Relaxed structures: NaV2O5

In NaV2O5, every Na atom was replaced by Li, K or Rb. Each began in the structure of NaV2O5, and the atoms and the lattice relaxed within its symmetry.

LiV2O5 (Pmmn), spin-polarized, unstable to distortion according to a learned potential, relaxed in PBEsol:
{"group": "Pmmn", "origin": 2, "cell": {"a": 3.556, "b": 11.246, "c": 4.59}, "sites": [["Li", "2b", 0.25, 0.75, 0.2245], ["O", "2a", 0.25, 0.25, 0.5223], ["O", "4e", 0.25, 0.1158, 0.0394], ["O", "4e", 0.25, 0.5731, 0.4815], ["V", "4e", 0.25, 0.0986, 0.3865]]}
